Relaxed structures: Nb5N6

Biaxial strain was applied to Nb5N6 in the (10-10) plane. Positive strain is tensile. The atoms and the rest of the lattice relaxed, so that the only stress is the imposed one.

Nb5N6 (P63/mcm), -0.5% biaxial strain in the (10-10) plane, relaxed in PBE (VASP):
{"group": "Cmcm", "cell": {"a": 9.08, "b": 5.198, "c": 10.352}, "sites": [["N", "8f", 0, 0.3389, 0.1223], ["N", "16h", 0.1697, 0.1692, 0.6223], ["Nb", "4c", 0, 0.3243, 0.75], ["Nb", "8e", 0.1661, 0.5, 0], ["Nb", "8g", 0.1624, 0.1629, 0.25]]}

Nb5N6 (P63/mcm), -1% biaxial strain in the (10-10) plane, relaxed in PBE (VASP):
{"group": "Cmcm", "cell": {"a": 9.112, "b": 5.172, "c": 10.3}, "sites": [["N", "8f", 0, 0.3382, 0.122], ["N", "16h", 0.1696, 0.1685, 0.6221], ["Nb", "4c", 0, 0.3237, 0.75], ["Nb", "8e", 0.1655, 0.5, 0], ["Nb", "8g", 0.1624, 0.1635, 0.25]]}

Nb5N6 (P63/mcm), -1.5% biaxial strain in the (10-10) plane, relaxed in PBE (VASP):
{"group": "Cmcm", "cell": {"a": 9.146, "b": 5.146, "c": 10.248}, "sites": [["N", "8f", 0, 0.3376, 0.1218], ["N", "16h", 0.1695, 0.1678, 0.6219], ["Nb", "4c", 0, 0.323, 0.75], ["Nb", "8e", 0.1648, 0.5, 0], ["Nb", "8g", 0.1624, 0.1642, 0.25]]}

Nb5N6 (P63/mcm), -1.5% biaxial strain in the (10-10) plane, other dimensions held, relaxed in PBE (VASP):
{"group": "Cmcm", "cell": {"a": 9.049, "b": 5.146, "c": 10.248}, "sites": [["N", "8f", 0, 0.3369, 0.1218], ["N", "16h", 0.1688, 0.1677, 0.6218], ["Nb", "4c", 0, 0.324, 0.75], ["Nb", "8e", 0.1656, 0.5, 0], ["Nb", "8g", 0.1626, 0.1638, 0.25]]}
